Relaxed structures: GaAlP2

Hydrostatic pressure was applied to GaAlP2. The atoms and the lattice relaxed at each pressure.

GaAlP2 (R3m), at 1.5 GPa, relaxed in PBEsol (VASP):
{"group": "R3m", "cell": {"a": 3.836, "c": 18.789}, "sites": [["Al", "3a", 0, 0, 0.4999], ["Ga", "3a", 0, 0, 0], ["P", "3a", 0, 0, 0.1249], ["P", "3a", 0, 0, 0.6252]]}

GaAlP2 (R3m), at 3 GPa, relaxed in PBEsol (VASP):
{"group": "R3m", "cell": {"a": 3.816, "c": 18.691}, "sites": [["Al", "3a", 0, 0, 0.4999], ["Ga", "3a", 0, 0, 0], ["P", "3a", 0, 0, 0.1249], ["P", "3a", 0, 0, 0.6252]]}

GaAlP2 (R3m), at 6 GPa, relaxed in PBEsol (VASP):
{"group": "R3m", "cell": {"a": 3.779, "c": 18.512}, "sites": [["Al", "3a", 0, 0, 0.4999], ["Ga", "3a", 0, 0, 0], ["P", "3a", 0, 0, 0.1249], ["P", "3a", 0, 0, 0.6252]]}
